Relaxed structures: Hf2Sn

Biaxial strain was applied to Hf2Sn in the (100) plane. Positive strain is tensile. Indices refer to the conventional cell of the ordered crystal (Cmmm). On the tetragonal axes of the simpler crystal in which Sn and Hf aren't told apart, (100) is of the type {110}. The atoms and the rest of the lattice relaxed, so that the only stress is the imposed one.

Hf2Sn (Cmmm), relaxed in PBEsol (our DFT code):
{"group": "Cmmm", "cell": {"a": 4.446, "b": 14.024, "c": 4.033}, "sites": [["Hf", "2a", 0, 0, 0], ["Hf", "2c", 0, 0.5, 0.5], ["Hf", "4i", 0, 0.3282, 0], ["Sn", "4j", 0, 0.1561, 0.5]]}

Hf2Sn (Cmmm), relaxed in r2SCAN+rVV10 (our DFT code):
{"group": "Cmmm", "cell": {"a": 4.46, "b": 14.108, "c": 4.055}, "sites": [["Hf", "2a", 0, 0, 0], ["Hf", "2c", 0, 0.5, 0.5], ["Hf", "4i", 0, 0.3279, 0], ["Sn", "4j", 0, 0.1556, 0.5]]}

Hf2Sn (Cmmm), relaxed in HSE06 (our DFT code):
{"group": "Cmmm", "cell": {"a": 4.491, "b": 14.174, "c": 4.079}, "sites": [["Hf", "2a", 0, 0, 0], ["Hf", "2c", 0, 0.5, 0.5], ["Hf", "4i", 0, 0.3283, 0], ["Sn", "4j", 0, 0.1553, 0.5]]}

Hf2Sn (Cmmm), relaxed in HSEsol (our DFT code):
{"group": "Cmmm", "cell": {"a": 4.455, "b": 14.059, "c": 4.032}, "sites": [["Hf", "2a", 0, 0, 0], ["Hf", "2c", 0, 0.5, 0.5], ["Hf", "4i", 0, 0.3282, 0], ["Sn", "4j", 0, 0.1554, 0.5]]}

Hf2Sn (Cmmm), relaxed in LDA (SIESTA):
{"group": "Cmmm", "cell": {"a": 4.391, "b": 13.921, "c": 3.998}, "sites": [["Hf", "2a", 0, 0, 0], ["Hf", "2c", 0, 0.5, 0.5], ["Hf", "4i", 0, 0.3283, 0], ["Sn", "4j", 0, 0.1559, 0.5]]}

Hf2Sn (Cmmm), -1% biaxial strain in the (100) plane, relaxed in r2SCAN (our DFT code):
{"group": "Cmmm", "cell": {"a": 4.526, "b": 14.024, "c": 4.033}, "sites": [["Hf", "2a", 0, 0, 0], ["Hf", "2c", 0, 0.5, 0.5], ["Hf", "4i", 0, 0.328, 0], ["Sn", "4j", 0, 0.1558, 0.5]]}

Hf2Sn (Cmmm), -1% biaxial strain in the (100) plane, relaxed in PBEsol (our DFT code):
{"group": "Cmmm", "cell": {"a": 4.5, "b": 13.883, "c": 3.993}, "sites": [["Hf", "2a", 0, 0, 0], ["Hf", "2c", 0, 0.5, 0.5], ["Hf", "4i", 0, 0.3283, 0], ["Sn", "4j", 0, 0.1565, 0.5]]}

Hf2Sn (Cmmm), -1% biaxial strain in the (100) plane, relaxed in r2SCAN+rVV10 (our DFT code):
{"group": "Cmmm", "cell": {"a": 4.512, "b": 13.967, "c": 4.015}, "sites": [["Hf", "2a", 0, 0, 0], ["Hf", "2c", 0, 0.5, 0.5], ["Hf", "4i", 0, 0.328, 0], ["Sn", "4j", 0, 0.156, 0.5]]}

Hf2Sn (Cmmm), -1% biaxial strain in the (100) plane, relaxed in HSE06 (our DFT code):
{"group": "Cmmm", "cell": {"a": 4.539, "b": 14.032, "c": 4.039}, "sites": [["Hf", "2a", 0, 0, 0], ["Hf", "2c", 0, 0.5, 0.5], ["Hf", "4i", 0, 0.3283, 0], ["Sn", "4j", 0, 0.1557, 0.5]]}

Hf2Sn (Cmmm), -1% biaxial strain in the (100) plane, relaxed in HSEsol (our DFT code):
{"group": "Cmmm", "cell": {"a": 4.503, "b": 13.919, "c": 3.992}, "sites": [["Hf", "2a", 0, 0, 0], ["Hf", "2c", 0, 0.5, 0.5], ["Hf", "4i", 0, 0.3283, 0], ["Sn", "4j", 0, 0.1558, 0.5]]}

Hf2Sn (Cmmm), -1% biaxial strain in the (100) plane, relaxed in LDA (SIESTA):
{"group": "Cmmm", "cell": {"a": 4.445, "b": 13.782, "c": 3.958}, "sites": [["Hf", "2a", 0, 0, 0], ["Hf", "2c", 0, 0.5, 0.5], ["Hf", "4i", 0, 0.3284, 0], ["Sn", "4j", 0, 0.1563, 0.5]]}

Hf2Sn (Cmmm), +1% biaxial strain in the (100) plane, relaxed in r2SCAN (our DFT code):
{"group": "Cmmm", "cell": {"a": 4.423, "b": 14.307, "c": 4.115}, "sites": [["Hf", "2a", 0, 0, 0], ["Hf", "2c", 0, 0.5, 0.5], ["Hf", "4i", 0, 0.3279, 0], ["Sn", "4j", 0, 0.155, 0.5]]}

Hf2Sn (Cmmm), +1% biaxial strain in the (100) plane, relaxed in PBEsol (our DFT code):
{"group": "Cmmm", "cell": {"a": 4.395, "b": 14.164, "c": 4.074}, "sites": [["Hf", "2a", 0, 0, 0], ["Hf", "2c", 0, 0.5, 0.5], ["Hf", "4i", 0, 0.3281, 0], ["Sn", "4j", 0, 0.1557, 0.5]]}

Hf2Sn (Cmmm), +1% biaxial strain in the (100) plane, relaxed in r2SCAN+rVV10 (our DFT code):
{"group": "Cmmm", "cell": {"a": 4.409, "b": 14.249, "c": 4.096}, "sites": [["Hf", "2a", 0, 0, 0], ["Hf", "2c", 0, 0.5, 0.5], ["Hf", "4i", 0, 0.3279, 0], ["Sn", "4j", 0, 0.1552, 0.5]]}

Hf2Sn (Cmmm), +1% biaxial strain in the (100) plane, relaxed in HSE06 (our DFT code):
{"group": "Cmmm", "cell": {"a": 4.441, "b": 14.316, "c": 4.12}, "sites": [["Hf", "2a", 0, 0, 0], ["Hf", "2c", 0, 0.5, 0.5], ["Hf", "4i", 0, 0.3281, 0], ["Sn", "4j", 0, 0.1549, 0.5]]}

Hf2Sn (Cmmm), +1% biaxial strain in the (100) plane, relaxed in HSEsol (our DFT code):
{"group": "Cmmm", "cell": {"a": 4.403, "b": 14.2, "c": 4.073}, "sites": [["Hf", "2a", 0, 0, 0], ["Hf", "2c", 0, 0.5, 0.5], ["Hf", "4i", 0, 0.328, 0], ["Sn", "4j", 0, 0.1551, 0.5]]}

Hf2Sn (Cmmm), +1% biaxial strain in the (100) plane, relaxed in LDA (SIESTA):
{"group": "Cmmm", "cell": {"a": 4.337, "b": 14.06, "c": 4.038}, "sites": [["Hf", "2a", 0, 0, 0], ["Hf", "2c", 0, 0.5, 0.5], ["Hf", "4i", 0, 0.3282, 0], ["Sn", "4j", 0, 0.1556, 0.5]]}

Hf2Sn (Cmmm), +2% biaxial strain in the (100) plane, relaxed in r2SCAN (our DFT code):
{"group": "Cmmm", "cell": {"a": 4.375, "b": 14.449, "c": 4.156}, "sites": [["Hf", "2a", 0, 0, 0], ["Hf", "2c", 0, 0.5, 0.5], ["Hf", "4i", 0, 0.3279, 0], ["Sn", "4j", 0, 0.1546, 0.5]]}

Hf2Sn (Cmmm), +2% biaxial strain in the (100) plane, relaxed in PBEsol (our DFT code):
{"group": "Cmmm", "cell": {"a": 4.343, "b": 14.304, "c": 4.114}, "sites": [["Hf", "2a", 0, 0, 0], ["Hf", "2c", 0, 0.5, 0.5], ["Hf", "4i", 0, 0.3281, 0], ["Sn", "4j", 0, 0.1555, 0.5]]}

Hf2Sn (Cmmm), +2% biaxial strain in the (100) plane, relaxed in r2SCAN+rVV10 (our DFT code):
{"group": "Cmmm", "cell": {"a": 4.361, "b": 14.39, "c": 4.136}, "sites": [["Hf", "2a", 0, 0, 0], ["Hf", "2c", 0, 0.5, 0.5], ["Hf", "4i", 0, 0.3279, 0], ["Sn", "4j", 0, 0.1549, 0.5]]}

Hf2Sn (Cmmm), +2% biaxial strain in the (100) plane, relaxed in HSE06 (our DFT code):
{"group": "Cmmm", "cell": {"a": 4.392, "b": 14.457, "c": 4.161}, "sites": [["Hf", "2a", 0, 0, 0], ["Hf", "2c", 0, 0.5, 0.5], ["Hf", "4i", 0, 0.3281, 0], ["Sn", "4j", 0, 0.1545, 0.5]]}

Hf2Sn (Cmmm), +2% biaxial strain in the (100) plane, relaxed in HSEsol (our DFT code):
{"group": "Cmmm", "cell": {"a": 4.355, "b": 14.341, "c": 4.113}, "sites": [["Hf", "2a", 0, 0, 0], ["Hf", "2c", 0, 0.5, 0.5], ["Hf", "4i", 0, 0.328, 0], ["Sn", "4j", 0, 0.1547, 0.5]]}

Hf2Sn (Cmmm), +2% biaxial strain in the (100) plane, relaxed in LDA (SIESTA):
{"group": "Cmmm", "cell": {"a": 4.282, "b": 14.2, "c": 4.078}, "sites": [["Hf", "2a", 0, 0, 0], ["Hf", "2c", 0, 0.5, 0.5], ["Hf", "4i", 0, 0.3282, 0], ["Sn", "4j", 0, 0.1554, 0.5]]}

Hf2Sn (Cmmm), +2% biaxial strain in the (100) plane, other dimensions held, relaxed in r2SCAN (our DFT code):
{"group": "Cmmm", "cell": {"a": 4.473, "b": 14.449, "c": 4.156}, "sites": [["Hf", "2a", 0, 0, 0], ["Hf", "2c", 0, 0.5, 0.5], ["Hf", "4i", 0, 0.3279, 0], ["Sn", "4j", 0, 0.1543, 0.5]]}

Hf2Sn (Cmmm), +2% biaxial strain in the (100) plane, other dimensions held, relaxed in PBEsol (our DFT code):
{"group": "Cmmm", "cell": {"a": 4.446, "b": 14.304, "c": 4.114}, "sites": [["Hf", "2a", 0, 0, 0], ["Hf", "2c", 0, 0.5, 0.5], ["Hf", "4i", 0, 0.3282, 0], ["Sn", "4j", 0, 0.1552, 0.5]]}

Hf2Sn (Cmmm), +2% biaxial strain in the (100) plane, other dimensions held, relaxed in r2SCAN+rVV10 (our DFT code):
{"group": "Cmmm", "cell": {"a": 4.46, "b": 14.39, "c": 4.136}, "sites": [["Hf", "2a", 0, 0, 0], ["Hf", "2c", 0, 0.5, 0.5], ["Hf", "4i", 0, 0.3279, 0], ["Sn", "4j", 0, 0.1546, 0.5]]}

Hf2Sn (Cmmm), +2% biaxial strain in the (100) plane, other dimensions held, relaxed in HSE06 (our DFT code):
{"group": "Cmmm", "cell": {"a": 4.491, "b": 14.457, "c": 4.161}, "sites": [["Hf", "2a", 0, 0, 0], ["Hf", "2c", 0, 0.5, 0.5], ["Hf", "4i", 0, 0.3282, 0], ["Sn", "4j", 0, 0.1543, 0.5]]}

Hf2Sn (Cmmm), +2% biaxial strain in the (100) plane, other dimensions held, relaxed in HSEsol (our DFT code):
{"group": "Cmmm", "cell": {"a": 4.454, "b": 14.341, "c": 4.113}, "sites": [["Hf", "2a", 0, 0, 0], ["Hf", "2c", 0, 0.5, 0.5], ["Hf", "4i", 0, 0.3281, 0], ["Sn", "4j", 0, 0.1545, 0.5]]}

Hf2Sn (Cmmm), +2% biaxial strain in the (100) plane, other dimensions held, relaxed in LDA (SIESTA):
{"group": "Cmmm", "cell": {"a": 4.391, "b": 14.2, "c": 4.078}, "sites": [["Hf", "2a", 0, 0, 0], ["Hf", "2c", 0, 0.5, 0.5], ["Hf", "4i", 0, 0.3282, 0], ["Sn", "4j", 0, 0.1549, 0.5]]}
